Relaxed structures: GaBP2

In GaBP2, every Ga atom was replaced by Al or In. Each began in the structure of GaBP2, and the atoms and the lattice relaxed within its symmetry.

AlBP2 (R3m), relaxed in PBE (VASP):
{"group": "R3m", "cell": {"a": 3.536, "c": 17.924}, "sites": [["Al", "3a", 0, 0, 0.0014], ["B", "3a", 0, 0, 0.502], ["P", "3a", 0, 0, 0.1344], ["P", "3a", 0, 0, 0.6122]]}

InBP2 (R3m), held on the lattice of GaBP2, relaxed in PBE (VASP):
{"group": "R3m", "cell": {"a": 3.545, "c": 17.734}, "sites": [["B", "3a", 0, 0, 0.4999], ["In", "3a", 0, 0, 0.9949], ["P", "3a", 0, 0, 0.3946], ["P", "3a", 0, 0, 0.8606]]}
